Relaxed structures: Sr2TiSnO6

One point defect at a time was put into Sr2TiSnO6: O vacancy (4-fold site); Sr vacancy; Ti-on-Sr antisite. The perfect cell has 30 atoms. Its lattice was held, and the atoms relaxed.

A neutral O vacancy (4-fold site) in Sr2TiSnO6 (I4/m), 30-atom cell, relaxed in PBE:
29
Lattice="-5.647 0 0 0 -5.647 0 2.8235 -2.8235 12.1608" pbc="T T T"
O -1.621 -4.52 0
O -4.511 -4.039 0.012
O 0.054 -5.738 1.907
Sr -2.908 -5.629 1.969
Sr -0.048 -2.67 1.964
O -2.766 -2.88 2.084
Sn -0.151 -5.405 4.054
O -3.758 -4.472 4.054
Ti -2.981 -2.71 4.054
O -4.402 -1.597 4.054
O -1.494 -1.533 4.054
O -2.766 -2.88 6.023
Sr -2.908 -5.629 6.138
Sr -0.048 -2.67 6.144
O 0.054 -5.738 6.2
O -1.152 -7.269 8.139
O 1.615 -6.814 8.122
Ti -0.019 -5.63 8.11
O -1.621 -4.52 8.107
O 1.136 -4.039 8.096
Sn -2.829 -2.829 8.118
Sr -2.825 -5.651 10.133
O 0.008 -5.668 10.09
Sr -0.002 -2.828 10.135
O -2.816 -2.844 10.179
O 1.671 -4.445 12.129
O -1.208 -3.99 12.146
Ti 2.804 -8.453 12.158
Sn -0.005 -5.653 12.15

A neutral Sr vacancy in Sr2TiSnO6 (I4/m), 30-atom cell, spin-polarized, relaxed in PBE:
{"group": "I-4", "cell": {"a": 5.647, "c": 24.322}, "sites": [["O", "4f", 0, 0.5, 0.0031], ["O", "4f", 0, 0.5, 0.166], ["O", "4f", 0, 0.5, 0.6688], ["O", "8g", 0.1998, 0.7857, 0.7508], ["O", "8g", 0.2272, 0.7609, 0.4136], ["O", "8g", 0.2411, 0.746, 0.0877], ["Sn", "2c", 0, 0.5, 0.25], ["Sn", "4f", 0, 0.5, 0.5812], ["Sr", "2b", 0, 0, 0.5], ["Sr", "4e", 0, 0, 0.1627], ["Sr", "4e", 0, 0, 0.3342], ["Ti", "2d", 0, 0.5, 0.75], ["Ti", "4f", 0, 0.5, 0.0795]]}

A neutral Ti-on-Sr antisite in Sr2TiSnO6 (I4/m), 30-atom cell, relaxed in PBE:
30
Lattice="-5.647 0 0 0 -5.647 0 2.8235 -2.8235 12.1608" pbc="T T T"
Ti -0.05 -0.062 0.094
O -1.536 -4.344 0.441
O -4.922 -4.018 1.257
Ti -0.656 -2.925 1.717
O -0.045 -0.954 2.041
Sr -2.851 -5.661 2.088
O -2.601 -2.499 2.09
O -1.031 -3.957 3.401
Sn 0.046 -5.677 3.966
O -3.86 -4.453 3.977
Ti -2.845 -2.781 4.08
O -4.24 -1.615 4.339
O -1.573 -1.269 4.316
O -0.081 -5.319 6.011
O -2.562 -3.16 5.972
Sr -0.025 -2.798 6.028
Sr -2.833 -5.65 6.057
O 1.445 -7.016 7.668
O -1.332 -7.059 7.932
Ti -0.001 -5.638 8.048
O 1.369 -4.206 8.142
Sn -2.806 -2.813 8.056
O -1.407 -4.287 8.393
O 0.27 -5.948 9.838
Sr -2.959 -5.625 9.966
Sr 0.042 -2.791 9.965
O -2.997 -2.515 10.241
O -1.124 -3.351 12.041
O 1.809 -4.535 12.074
Sn -0.364 -5.66 12.155
